Relaxed structures: TiSn2PtS8

One point defect at a time was put into TiSn2PtS8: S vacancy (next to 1 Pt and 2 Sn); S vacancy (next to 2 Sn and 1 Ti); S-on-Sn antisite (site 1 of 2). The perfect cell has 24 atoms. Its lattice was held, and the atoms relaxed.

TiSn2PtS8 (P2/m), relaxed in r2SCAN+D3(BJ):
{"group": "P2/m", "cell": {"a": 6.23, "b": 3.568, "c": 11.423, "beta": 90.1}, "sites": [["Pt", "1a", 0, 0, 0], ["S", "2m", 0.3117, 0, 0.8775], ["S", "2m", 0.3245, 0, 0.3739], ["S", "2n", 0.1486, 0.5, 0.1142], ["S", "2n", 0.1517, 0.5, 0.6211], ["Sn", "1e", 0.5, 0.5, 0], ["Sn", "1h", 0.5, 0.5, 0.5], ["Ti", "1c", 0, 0, 0.5]]}

TiSn2PtS8 (P2/m), relaxed in rVV10:
{"group": "P2/m", "cell": {"a": 6.387, "b": 3.641, "c": 11.107, "beta": 90.2}, "sites": [["Pt", "1a", 0, 0, 0], ["S", "2m", 0.3114, 0, 0.1276], ["S", "2m", 0.3186, 0, 0.6314], ["S", "2n", 0.1472, 0.5, 0.8811], ["S", "2n", 0.1489, 0.5, 0.3752], ["Sn", "1e", 0.5, 0.5, 0], ["Sn", "1h", 0.5, 0.5, 0.5], ["Ti", "1c", 0, 0, 0.5]]}

A neutral S vacancy (next to 1 Pt and 2 Sn) in TiSn2PtS8 (P2/m), 24-atom cell, relaxed in r2SCAN+D3(BJ):
23
Lattice="0 -7.1354 0 6.2296 -3.5677 -0.0068 -0.0075 3.5677 11.4225" pbc="T T T"
Pt 6.141 -3.568 0.129
Pt 6.135 -7.135 0.243
S 0.91 -5.359 1.403
S 0.91 -1.777 1.403
S 4.177 -3.568 1.465
S 2.055 -3.568 4.216
S 2.078 0 4.225
S 5.324 -5.361 4.251
S 5.324 -1.774 4.251
Ti -0.004 0 5.54
Sn 3.163 -5.338 5.66
Sn 3.163 -1.797 5.66
Ti 0.1 -3.568 5.753
S 0.987 -5.368 7.042
S 0.987 -1.768 7.042
S 4.292 -7.135 7.058
S 4.268 -3.568 7.101
S 2.23 0 9.654
S 1.825 -3.568 10.139
S 5.226 -5.247 10.358
S 5.226 -1.888 10.358
Sn 2.93 -1.627 11.293
Sn 2.93 1.627 11.293

A neutral S vacancy (next to 1 Pt and 2 Sn) in TiSn2PtS8 (P2/m), 24-atom cell, relaxed in rVV10:
23
Lattice="0 -7.282 0 6.3869 -3.641 0.0096 0.022 3.641 11.1073" pbc="T T T"
Pt 6.342 -3.641 0.113
Pt 6.347 -7.282 0.16
S 0.935 -5.446 1.391
S 0.935 -1.836 1.391
S 4.354 -3.641 1.492
S 5.452 -5.473 4.122
S 2.046 -3.641 4.061
S 5.452 -1.809 4.122
S 2.067 0 4.078
Ti 6.349 -3.641 5.391
Sn 3.224 -5.441 5.524
Sn 3.224 -1.841 5.524
Ti 0.101 -3.641 5.659
S 4.416 -7.282 6.944
S 0.983 -5.473 6.92
S 0.983 -1.809 6.92
S 4.397 -3.641 6.994
S 2.262 0 9.409
S 1.959 -3.641 9.799
S 5.427 -5.382 9.975
S 5.427 -1.9 9.975
Sn 3.105 -1.686 11.012
Sn 3.105 1.686 11.012

A neutral S vacancy (next to 2 Sn and 1 Ti) in TiSn2PtS8 (P2/m), 24-atom cell, relaxed in r2SCAN+D3(BJ):
23
Lattice="0 -7.1354 0 6.2296 -3.5677 -0.0068 -0.0075 3.5677 11.4225" pbc="T T T"
Sn 3.117 -8.919 -0.003
Sn 3.117 -5.351 -0.003
Pt 0.004 -3.568 0.021
S 0.933 -5.367 1.311
S 0.933 -1.768 1.311
S 4.275 -7.135 1.406
S 4.288 -3.568 1.392
S 1.931 -3.568 4.233
S 5.369 -5.309 4.33
S 5.369 -1.827 4.33
Sn 3.14 -5.39 5.619
Sn 3.14 -1.746 5.619
Ti 0.055 -3.568 5.785
Ti 5.948 -3.568 5.897
S 0.98 -5.425 7.046
S 0.98 -1.71 7.046
S 4.339 -7.135 7.132
S 4.075 -3.568 7.188
S 1.935 -3.568 10.018
S 1.93 0 10.032
S 5.304 -5.341 10.118
S 5.304 -1.794 10.118
Pt -0.005 -3.568 11.419

A neutral S vacancy (next to 2 Sn and 1 Ti) in TiSn2PtS8 (P2/m), 24-atom cell, relaxed in rVV10:
23
Lattice="0 -7.282 0 6.3869 -3.641 0.0096 0.022 3.641 11.1073" pbc="T T T"
Sn 3.198 -9.102 0.005
Pt 0.004 -7.282 0
Sn 3.198 -5.462 0.005
Pt 0.008 -3.641 0.028
S 0.958 -5.482 1.332
S 0.958 -1.8 1.332
S 4.384 -7.282 1.44
S 4.4 -3.641 1.422
S 1.954 -3.641 4.044
S 5.542 -5.411 4.176
S 5.542 -1.871 4.176
Sn 3.236 -5.489 5.464
Sn 3.236 -1.793 5.464
Ti 0.071 -3.641 5.615
Ti 6.096 -3.641 5.75
S 0.994 -5.541 6.88
S 0.994 -1.741 6.88
S 4.489 -7.282 6.994
S 4.213 -3.641 7.064
S 2.005 -3.641 9.691
S 2.003 0 9.707
S 5.476 -5.45 9.806
S 5.476 -1.832 9.806

A neutral S-on-Sn antisite (site 1 of 2) in TiSn2PtS8 (P2/m), 24-atom cell, relaxed in r2SCAN+D3(BJ):
{"group": "C2/m", "cell": {"a": 12.459, "b": 7.135, "c": 13.001, "beta": 118.53}, "sites": [["Pt", "4e", 0.25, 0.25, 0], ["S", "2b", 0, 0.5, 0], ["S", "4i", 0.0121, 0, 0.376], ["S", "4i", 0.018, 0.5, 0.3804], ["S", "4i", 0.2265, 0.5, 0.1114], ["S", "4i", 0.232, 0, 0.1135], ["S", "8j", 0.0319, 0.2611, 0.8812], ["S", "8j", 0.2245, 0.2485, 0.6259], ["Sn", "2a", 0, 0, 0], ["Sn", "4i", 0.2455, 0, 0.4961], ["Ti", "4h", 0, 0.2534, 0.5]]}

A neutral S-on-Sn antisite (site 1 of 2) in TiSn2PtS8 (P2/m), 24-atom cell, relaxed in rVV10:
{"group": "C2/m", "cell": {"a": 12.774, "b": 7.282, "c": 12.793, "beta": 119.75}, "sites": [["Pt", "4e", 0.25, 0.25, 0], ["S", "2b", 0, 0.5, 0], ["S", "4i", 0.1137, 0.5, 0.8838], ["S", "4i", 0.1168, 0, 0.8818], ["S", "4i", 0.1339, 0.5, 0.6325], ["S", "4i", 0.1395, 0, 0.6201], ["S", "8j", 0.0942, 0.2542, 0.3698], ["S", "8j", 0.1537, 0.2612, 0.1241], ["Sn", "2a", 0, 0, 0], ["Sn", "4i", 0.2484, 0.5, 0.5142], ["Ti", "4h", 0, 0.2374, 0.5]]}
